Tetragonal KSnTe2 from first principles

The starting structure is a calculated one from the Alexandria database (agm002155897).

VASP relaxed the cell in r2SCAN, with PBE PAW potentials (K_sv, Sn_d, Te), a 450 eV cutoff, Gaussian smearing of 0.1 eV. That geometry also served for HLE17 (VASP). A copy was also relaxed with PBEsol (GPAW) and the machine-learned potential SevenNet-l3i5.

Computing times, on virtual CPUs of a shared AMD EPYC server
Method | k-points | One run
r2SCAN (VASP) | 6×6×6 | not given
r2SCAN (GPAW) | 6×6×6 | 5 min on 6 CPUs
PBEsol (GPAW) | 6×6×6 | 2.7 min on 2 CPUs
r2SCAN+D3(BJ) (GPAW) | 6×6×6 | 3.8 min on 6 CPUs
HLE17 (VASP) | 6×6×6 | not given
HSE06 (VASP) | 6×6×6 | not given
SevenNet-l3i5 | n/a | under 1 s on 1 CPU
One run is the wall time to compute the 8-atom cell from scratch, at fixed geometry with those k-points, plus any analysis of its bands, orbitals and charges, which differs between methods. HSE06 (VASP) takes its exact exchange from every second k-point along each axis.

A machine-learned potential finds that this structure, once disturbed, distorts and gains at least 21 meV per atom. HLE17 is the meta-GGA TPSS with its exchange raised by a quarter and its correlation halved, for band gaps. The density of states is a broadened average over interpolated bands, and can be 20% or more from the value at the Fermi level itself.

data_KSnTe2
_symmetry_space_group_name_H-M 'I4/mcm'
_symmetry_Int_Tables_number 140
_cell_length_a 8.689
_cell_length_b 8.689
_cell_length_c 7.507
_cell_angle_alpha 90
_cell_angle_beta 90
_cell_angle_gamma 90
loop_
_atom_site_label
_atom_site_fract_x
_atom_site_fract_y
_atom_site_fract_z
K1 0 0 0.25
Sn1 0 0.5 0.25
Te1 0.3154 0.1846 0

At 0 K, SevenNet-l3i5 finds it unstable, with imaginary vibration at the zone centre (down to 52i cm⁻¹).

Method | Formation energy (eV/atom) | Volume per atom (Å³) | Density of states at E_F (states/eV per atom)
r2SCAN | −0.659 | 35.42 | 0.29
PBEsol | −0.541 | 33.04 | 0.29
SevenNet-l3i5 | −0.590 | 35.03 | n/a
HLE17 | n/a | n/a | 0.36

It has no band gap in r2SCAN, and the states at the Fermi level are mainly Te p and Sn s. It has none in HSE06 either.